Relaxed structures: InAl3P2Sb2

In InAl3P2Sb2, one Sb atom in 8 was replaced by Si, Ge or Se. All runs used one cell of 32 atoms, in which the atoms and the lattice relaxed.

Si substituting for Sb in InAl3P2Sb2 (Cmm2), 1 in 8, relaxed in r2SCAN:
32
Lattice="-8.162 0 5.982 8.1527 0 5.9688 0.0046 8.3713 -5.9754" pbc="T T T"
P -0.011 6.363 -4.411
Al -2.035 6.411 -3.033
Al 0.017 0 0.23
Al -4.068 4.176 0.226
In -0.015 4.177 0.17
Al 4.089 4.196 0.219
P 4.084 2.152 1.509
P -4.073 6.22 1.516
P -0.019 6.374 1.523
P -0.016 2.009 1.565
P -4.067 2.164 1.575
P 4.09 6.207 1.569
Al 2.047 2.081 2.812
Al -6.11 6.291 2.819
Al -2.048 6.264 2.826
Al 2.025 6.29 2.82
Al -2.04 1.96 2.942
Si -1.917 0 4.37
Sb 1.906 0 4.409
Sb -6.033 4.189 4.409
Sb -2.142 4.163 4.399
Sb 2.124 4.182 4.403
Sb 6.015 4.209 4.393
In -3.885 0 6.013
Al -0.166 0 6.095
In 4.055 0 6.146
In -0.019 4.195 6.145
P -0.023 1.997 7.498
Al -2.053 2.107 8.802
Al 2.021 2.081 8.796
Sb -1.954 0 10.385
Sb 1.973 0 10.399

Si substituting for Sb in InAl3P2Sb2 (Cmm2), 1 in 8, relaxed in PBEsol:
32
Lattice="-8.1248 0 5.9667 8.1154 0 5.9532 0.0047 8.3441 -5.96" pbc="T T T"
P -0.014 6.332 -4.4
Al -2.026 6.392 -3.026
Al 0.016 0 0.242
Al -4.049 4.162 0.239
In -0.015 4.165 0.163
Al 4.071 4.183 0.232
P 4.065 2.134 1.5
P -4.055 6.211 1.507
P -0.017 6.347 1.516
P -0.019 2.012 1.56
P -4.046 2.149 1.571
P 4.074 6.195 1.565
Al 2.038 2.072 2.804
Al -2.039 6.245 2.817
Al -6.082 6.272 2.81
Al 2.016 6.272 2.813
Al -2.03 1.952 2.934
Si -1.898 0 4.36
Sb 1.887 0 4.4
Sb -2.142 4.148 4.385
Sb -5.997 4.176 4.397
Sb 2.123 4.168 4.39
Sb 5.978 4.196 4.378
In -3.864 0 5.99
Al -0.169 0 6.091
In 4.037 0 6.123
In -0.02 4.179 6.123
P -0.022 1.997 7.476
Al -2.044 2.099 8.777
Al 2.012 2.072 8.773
Sb -1.937 0 10.358
Sb 1.958 0 10.377

Ge substituting for Sb in InAl3P2Sb2 (Cmm2), 1 in 8, relaxed in r2SCAN:
32
Lattice="-8.1632 0 5.9821 8.1593 0 5.9761 0.002 8.378 -5.9791" pbc="T T T"
P -0.012 6.365 -4.418
Al -2.041 6.396 -3.049
Al 0.018 0 0.229
Al -4.074 4.181 0.221
In -0.013 4.184 0.167
Al 4.087 4.197 0.218
P 4.086 2.157 1.517
P -4.075 6.221 1.52
P -0.017 6.377 1.529
P -0.014 2.013 1.561
P -4.073 2.169 1.569
P 4.089 6.209 1.566
Al 2.045 2.084 2.817
Al -6.116 6.294 2.82
Al -2.049 6.269 2.831
Al 2.028 6.294 2.825
Al -2.043 1.982 2.93
Ge -1.898 0 4.355
Sb 1.908 0 4.414
Sb -6.034 4.193 4.409
Sb -2.14 4.169 4.405
Sb 2.128 4.185 4.406
Sb 6.021 4.209 4.402
In -3.892 0 6.03
Al -0.155 0 6.114
In 4.06 0 6.15
In -0.015 4.194 6.146
P -0.019 2.001 7.509
Al -2.051 2.109 8.811
Al 2.026 2.084 8.804
Sb -1.948 0 10.391
Sb 1.985 0 10.407

Ge substituting for Sb in InAl3P2Sb2 (Cmm2), 1 in 8, relaxed in PBEsol:
32
Lattice="-8.1255 0 5.9676 8.1218 0 5.9619 0.0019 8.3511 -5.9648" pbc="T T T"
P -0.015 6.333 -4.41
Al -2.032 6.375 -3.045
Al 0.018 0 0.241
Al -4.056 4.168 0.234
In -0.012 4.172 0.159
Al 4.068 4.183 0.231
P 4.066 2.139 1.509
P -4.058 6.212 1.512
P -0.016 6.349 1.524
P -0.017 2.018 1.555
P -4.052 2.154 1.564
P 4.071 6.197 1.561
Al 2.035 2.076 2.809
Al -2.041 6.25 2.823
Al -6.089 6.275 2.812
Al 2.018 6.275 2.819
Al -2.034 1.976 2.92
Ge -1.876 0 4.343
Sb 1.888 0 4.406
Sb -5.997 4.18 4.397
Sb -2.139 4.155 4.393
Sb 2.127 4.171 4.394
Sb 5.984 4.196 4.39
In -3.868 0 6.009
Al -0.157 0 6.116
In 4.042 0 6.127
In -0.014 4.179 6.124
P -0.018 2.002 7.489
Al -2.043 2.102 8.788
Al 2.017 2.076 8.784
Sb -1.929 0 10.365
Sb 1.971 0 10.387

Se substituting for Sb in InAl3P2Sb2 (Cmm2), 1 in 8, relaxed in r2SCAN:
32
Lattice="-8.2587 0 5.9486 8.2446 0 5.9288 0.0071 8.3437 -5.9387" pbc="T T T"
P -0.003 6.368 -4.384
Al 0.017 0 0.18
Al -4.127 4.157 0.208
In 0.012 4.159 0.167
Al 4.125 4.187 0.199
P 4.137 2.185 1.536
P -4.115 6.159 1.546
P 4.139 6.201 1.548
P -0.025 6.352 1.52
P -0.01 1.976 1.554
P -4.113 2.143 1.558
Al -2.056 2.009 2.815
Al 2.058 2.094 2.8
Al -6.194 6.25 2.81
Al -2.061 6.233 2.818
Al 2.06 6.255 2.784
Al 6.196 6.335 2.805
Se -1.988 0 4.347
Sb 1.907 0 4.385
Sb -2.151 4.111 4.403
Sb -6.105 4.168 4.4
Sb 2.146 4.176 4.39
Sb 6.1 4.232 4.393
In -4.081 0 6.13
Al -0.091 0 6.108
In 4.095 0 6.063
In 0.005 4.185 6.105
P -0.032 1.992 7.459
Al 2.053 2.089 8.722
Al -2.068 2.111 8.757
Sb -1.99 0 10.328
Sb 2.02 0 10.324

Se substituting for Sb in InAl3P2Sb2 (Cmm2), 1 in 8, relaxed in PBEsol:
32
Lattice="-8.2331 0 5.9245 8.2254 0 5.9136 0.0038 8.3086 -5.919" pbc="T T T"
P 0 6.333 -4.368
Al 0.016 0 0.189
Al -4.115 4.138 0.218
In 0.006 4.139 0.16
Al 4.114 4.171 0.213
P 4.133 2.165 1.531
P -4.096 6.144 1.537
P 4.131 6.184 1.546
P -0.021 6.316 1.513
P -0.004 1.975 1.551
P -4.098 2.125 1.551
Al -2.047 1.994 2.805
Al 2.06 2.089 2.787
Al -6.17 6.219 2.793
Al -2.05 6.208 2.806
Al 2.055 6.223 2.769
Al 6.182 6.314 2.8
Se -1.98 0 4.349
Sb 1.896 0 4.367
Sb -6.08 4.149 4.388
Sb -2.152 4.094 4.386
Sb 2.149 4.16 4.382
Sb 6.077 4.215 4.38
In 4.079 0 6.037
In -4.079 0 6.094
Al -0.091 0 6.093
In 0.002 4.169 6.079
P -0.025 1.992 7.432
Al -2.053 2.1 8.725
Al 2.051 2.085 8.688
Sb -1.975 0 10.298
Sb 2.007 0 10.284
